Crystal record: Y4InAl (P-6m2)

This crystal was derived from Sc4InAl (P-6m2) by replacing Sc by Y.

Our DFT code relaxed the cell in r2SCAN, with our DFT code's soft PAW datasets, plane waves to 500 eV, Gaussian smearing of 0.1 eV. A copy was also relaxed with the hybrid HSE06 (our DFT code) and PBEsol (our DFT code).

Computing times, on virtual CPUs of a shared AMD EPYC server
Method | k-points | One run
r2SCAN (our DFT code) | 6×8×8 | 82 s on 1 CPU
PBEsol (our DFT code) | 6×8×8 | 48 s on 1 CPU
r2SCAN+SOC (our DFT code) | 6×8×8 | 83 s on 1 CPU
TM (VASP) | 6×8×8 | not given
HSE06 (our DFT code) | 5×7×7 | 73 s on 4 CPUs
HSE12 (our DFT code) | 5×7×7 | 62 s on 4 CPUs
One run is the wall time to compute the 6-atom cell from scratch, at fixed geometry with those k-points, plus any analysis of its bands, orbitals and charges, which differs between methods.

A machine-learned potential finds that this structure, once disturbed, distorts and gains at least 11 meV per atom. HSE06 tends to make a metal's bands too wide and its moments too large, so a GGA is often nearer to measurement. The density of states is a broadened average over interpolated bands, and can be 20% or more from the value at the Fermi level itself.

Formation energy (eV/atom): r2SCAN gives −0.422, HSE06 gives −0.424, PBEsol gives −0.363
Volume per atom (Å³): r2SCAN gives 27.56, HSE06 gives 27.67, PBEsol gives 26.47
Bulk modulus (GPa): HSE06 gives 57, PBEsol gives 59
Density of states at E_F (states/eV per atom): r2SCAN gives 1.23, HSE06 gives 0.99, PBEsol gives 1.37
Shear modulus (GPa): HSE06 gives 26, PBEsol gives 27
Debye temperature from elasticity (K): HSE06 gives 252, PBEsol gives 256

It has no band gap in r2SCAN, and the states at the Fermi level are mainly Y d. It has none in HSE06 or HSE12 either.

At 0 K, r2SCAN finds no imaginary vibration at the zone centre, though the machine-learned potential PET-OMat-S finds it unstable, with imaginary vibration in a supercell of 48 atoms (down to 26i cm⁻¹).

data_Y4InAl
_symmetry_space_group_name_H-M 'P-6m2'
_symmetry_Int_Tables_number 187
_cell_length_a 5.32
_cell_length_b 5.32
_cell_length_c 6.748
_cell_angle_alpha 90
_cell_angle_beta 90
_cell_angle_gamma 120
loop_
_atom_site_label
_atom_site_fract_x
_atom_site_fract_y
_atom_site_fract_z
Al1 0.6667 0.3333 0
Y1 0 0 0
Y2 0.6667 0.3333 0.5
Y3 0.3333 0.6667 0.2454
In1 0 0 0.5